Relaxed structures: Mo3SSe5

Sheets with different numbers of layers were taken from layered Mo3SSe5, stacked as in the bulk. Each sheet stands free in vacuum, and its atoms and in-plane lattice relaxed.

A sheet of Mo3SSe5 (Cm), 1 layer, relaxed in PBE+D3(BJ):
9
Lattice="8.6188 -0.0008 0 -0.6168 3.2026 0 0 0 16.4005" pbc="T T F"
Se 0.641 1.784 6.498
Se 6.125 2.84 6.49
S 3.697 0.712 6.68
Mo 1.87 0.36 8.19
Mo 7.385 1.422 8.165
Mo 4.288 2.487 8.197
Se 3.695 0.712 9.904
Se 0.611 1.778 9.858
Se 6.159 2.847 9.851

A sheet of Mo3SSe5 (Cm), 2 layers, relaxed in PBE+D3(BJ):
18
Lattice="8.619 -0.0005 0 -0.6167 3.2021 0 0 0 22.6958" pbc="T T F"
Se 0.637 1.783 6.48
Se 6.121 2.839 6.481
S 3.697 0.712 6.668
Mo 1.867 0.36 8.171
Mo 7.385 1.422 8.153
Mo 4.283 2.485 8.188
Se 0.615 1.779 9.838
Se 6.158 2.846 9.834
Se 3.682 0.709 9.892
Se 0.042 0.008 12.812
Se 5.532 1.065 12.807
S 2.481 2.138 12.984
Mo 3.69 0.711 14.502
Mo 0.656 1.787 14.499
Mo 6.172 2.849 14.48
Se 0.015 0.003 16.168
Se 5.558 1.07 16.161
Se 2.482 2.138 16.209

A sheet of Mo3SSe5 (Cm), 3 layers, relaxed in PBE+D3(BJ):
27
Lattice="8.6192 -0.0003 0 -0.6167 3.2019 0 0 0 28.9912" pbc="T T F"
Se 0.636 1.783 6.471
Se 6.121 2.839 6.473
S 3.697 0.712 6.659
Mo 7.385 1.422 8.145
Mo 1.866 0.359 8.162
Mo 4.283 2.485 8.18
Se 0.615 1.779 9.829
Se 6.157 2.846 9.826
Se 3.682 0.709 9.883
Se 0.038 0.007 12.794
Se 5.529 1.065 12.797
S 2.482 2.138 12.972
Mo 3.685 0.71 14.493
Mo 0.654 1.786 14.48
Mo 6.173 2.849 14.468
Se 0.021 0.004 16.148
Se 5.558 1.07 16.144
Se 2.47 2.136 16.196
Se 7.443 1.434 19.115
Se 4.315 2.491 19.111
S 1.88 0.362 19.287
Mo 0.056 0.011 20.802
Mo 5.572 1.073 20.784
Mo 2.472 2.137 20.805
Se 1.881 0.362 22.512
Se 7.418 1.429 22.471
Se 4.341 2.496 22.465
